Relaxed structures: KMgPO4

In KMgPO4, every Mg atom was replaced by Ca or Zn. Each began in the structure of KMgPO4, and the atoms and the lattice relaxed within its symmetry.

KMgPO4 (P21/c), relaxed in PBEsol (our DFT code):
{"group": "P2_1/c", "cell": {"a": 8.531, "b": 5.074, "c": 19.132, "beta": 91.34}, "sites": [["K", "4e", 0.0045, 0.2152, 0.5924], ["K", "4e", 0.4769, 0.7175, 0.8379], ["Mg", "4e", 0.1567, 0.2266, 0.2667], ["Mg", "4e", 0.3204, 0.7217, 0.0274], ["O", "4e", 0.0474, 0.5873, 0.7156], ["O", "4e", 0.2005, 0.6558, 0.6061], ["O", "4e", 0.213, 0.0988, 0.4939], ["O", "4e", 0.2205, 0.1727, 0.3637], ["O", "4e", 0.2234, 0.5022, 0.2012], ["O", "4e", 0.2825, 0.5515, 0.4462], ["O", "4e", 0.3299, 0.534, 0.7246], ["O", "4e", 0.4708, 0.1682, 0.4349], ["P", "4e", 0.2045, 0.7013, 0.6858], ["P", "4e", 0.2961, 0.2496, 0.9347]]}

KMgPO4 (P21/c), relaxed in SG4 (VASP):
{"group": "P2_1/c", "cell": {"a": 8.583, "b": 5.098, "c": 19.105, "beta": 91.58}, "sites": [["K", "4e", 0.0043, 0.2153, 0.5924], ["K", "4e", 0.4776, 0.7197, 0.8383], ["Mg", "4e", 0.1564, 0.2259, 0.2672], ["Mg", "4e", 0.32, 0.7235, 0.0286], ["O", "4e", 0.0475, 0.5895, 0.7165], ["O", "4e", 0.1994, 0.661, 0.6072], ["O", "4e", 0.2174, 0.0976, 0.4946], ["O", "4e", 0.2203, 0.1756, 0.3645], ["O", "4e", 0.2241, 0.5043, 0.2035], ["O", "4e", 0.2814, 0.5501, 0.4478], ["O", "4e", 0.3278, 0.5319, 0.7252], ["O", "4e", 0.4714, 0.1751, 0.4345], ["P", "4e", 0.2037, 0.7021, 0.6871], ["P", "4e", 0.2972, 0.2484, 0.9353]]}

KMgPO4 (P21/c), relaxed in r2SCAN (our DFT code):
{"group": "P2_1/c", "cell": {"a": 8.531, "b": 5.084, "c": 19.057, "beta": 91.82}, "sites": [["K", "4e", 0.0052, 0.2127, 0.5932], ["K", "4e", 0.4778, 0.7225, 0.8396], ["Mg", "4e", 0.1574, 0.2249, 0.2672], ["Mg", "4e", 0.3177, 0.7248, 0.0288], ["O", "4e", 0.0483, 0.5925, 0.7173], ["O", "4e", 0.1972, 0.6618, 0.6074], ["O", "4e", 0.2188, 0.1002, 0.4949], ["O", "4e", 0.22, 0.1739, 0.3648], ["O", "4e", 0.225, 0.5024, 0.2032], ["O", "4e", 0.2786, 0.5519, 0.4472], ["O", "4e", 0.3293, 0.535, 0.725], ["O", "4e", 0.4721, 0.1825, 0.4346], ["P", "4e", 0.2041, 0.704, 0.6873], ["P", "4e", 0.2969, 0.2462, 0.9354]]}

KMgPO4 (P21/c), relaxed in BLYP (SIESTA):
{"group": "P2_1/c", "cell": {"a": 8.729, "b": 5.172, "c": 19.452, "beta": 91.97}, "sites": [["K", "4e", 0.0046, 0.2141, 0.5919], ["K", "4e", 0.4761, 0.7324, 0.8389], ["Mg", "4e", 0.1546, 0.2343, 0.2685], ["Mg", "4e", 0.323, 0.7281, 0.0297], ["O", "4e", 0.0487, 0.5794, 0.7155], ["O", "4e", 0.2054, 0.6512, 0.6082], ["O", "4e", 0.2124, 0.1716, 0.3661], ["O", "4e", 0.218, 0.0929, 0.4963], ["O", "4e", 0.2251, 0.5095, 0.2043], ["O", "4e", 0.2801, 0.5478, 0.4485], ["O", "4e", 0.3295, 0.526, 0.7281], ["O", "4e", 0.4687, 0.1695, 0.4333], ["P", "4e", 0.2066, 0.6952, 0.6881], ["P", "4e", 0.2946, 0.2474, 0.436]]}

KCaPO4 (P21/c), relaxed in PBEsol (our DFT code):
{"group": "P2_1/c", "cell": {"a": 8.692, "b": 5.197, "c": 20.792, "beta": 91.36}, "sites": [["Ca", "4e", 0.1633, 0.7486, 0.7334], ["Ca", "4e", 0.3313, 0.206, 0.4814], ["K", "4e", 0.0092, 0.7301, 0.9084], ["K", "4e", 0.4759, 0.1953, 0.6629], ["O", "4e", 0.0617, 0.062, 0.7965], ["O", "4e", 0.1688, 0.6125, 0.0149], ["O", "4e", 0.2224, 0.0289, 0.3129], ["O", "4e", 0.223, 0.6449, 0.135], ["O", "4e", 0.2437, 0.1012, 0.8924], ["O", "4e", 0.2859, 0.0256, 0.0634], ["O", "4e", 0.3422, 0.0456, 0.7778], ["O", "4e", 0.4379, 0.606, 0.0567], ["P", "4e", 0.2214, 0.1753, 0.821], ["P", "4e", 0.2763, 0.7292, 0.0679]]}

KCaPO4 (P21/c), relaxed in SG4 (VASP):
{"group": "P2_1/c", "cell": {"a": 8.782, "b": 5.233, "c": 20.845, "beta": 91.34}, "sites": [["Ca", "4e", 0.1619, 0.7488, 0.2332], ["Ca", "4e", 0.333, 0.2063, 0.4813], ["K", "4e", 0.009, 0.7318, 0.9093], ["K", "4e", 0.4761, 0.1948, 0.6638], ["O", "4e", 0.062, 0.0649, 0.7964], ["O", "4e", 0.1715, 0.6103, 0.015], ["O", "4e", 0.2221, 0.03, 0.3112], ["O", "4e", 0.2246, 0.6479, 0.1347], ["O", "4e", 0.2414, 0.1088, 0.8921], ["O", "4e", 0.2878, 0.0216, 0.0622], ["O", "4e", 0.3397, 0.0448, 0.7783], ["O", "4e", 0.4377, 0.6047, 0.057], ["P", "4e", 0.2202, 0.1773, 0.8206], ["P", "4e", 0.2778, 0.7278, 0.0677]]}

KCaPO4 (P21/c), relaxed in r2SCAN (our DFT code):
{"group": "P2_1/c", "cell": {"a": 8.67, "b": 5.185, "c": 20.894, "beta": 91.44}, "sites": [["Ca", "4e", 0.1651, 0.7472, 0.7332], ["Ca", "4e", 0.329, 0.2038, 0.4806], ["K", "4e", 0.0083, 0.7299, 0.9076], ["K", "4e", 0.4764, 0.2022, 0.6612], ["O", "4e", 0.0627, 0.0628, 0.7967], ["O", "4e", 0.1669, 0.6193, 0.0156], ["O", "4e", 0.2205, 0.028, 0.3146], ["O", "4e", 0.2242, 0.6496, 0.1345], ["O", "4e", 0.2468, 0.0963, 0.8912], ["O", "4e", 0.2861, 0.029, 0.0635], ["O", "4e", 0.3423, 0.0535, 0.7771], ["O", "4e", 0.4365, 0.6101, 0.0561], ["P", "4e", 0.2219, 0.1762, 0.821], ["P", "4e", 0.2759, 0.7332, 0.0679]]}

KCaPO4 (P21/c), relaxed in BLYP (SIESTA):
{"group": "P2_1/c", "cell": {"a": 8.885, "b": 5.311, "c": 21.162, "beta": 91.07}, "sites": [["Ca", "4e", 0.1611, 0.7407, 0.7322], ["Ca", "4e", "1/3", 0.2126, 0.4804], ["K", "4e", 0.0095, 0.7297, 0.909], ["K", "4e", 0.4781, 0.1942, 0.6634], ["O", "4e", 0.0624, 0.0534, 0.7968], ["O", "4e", 0.1703, 0.6066, 0.0141], ["O", "4e", 0.2207, 0.6427, 0.1345], ["O", "4e", 0.222, 0.0362, 0.3114], ["O", "4e", 0.246, 0.0972, 0.8916], ["O", "4e", 0.2855, 0.0204, 0.0624], ["O", "4e", 0.3418, 0.0392, 0.7764], ["O", "4e", 0.4377, 0.602, 0.0571], ["P", "4e", 0.2223, 0.1694, 0.8201], ["P", "4e", 0.2758, 0.725, 0.0674]]}
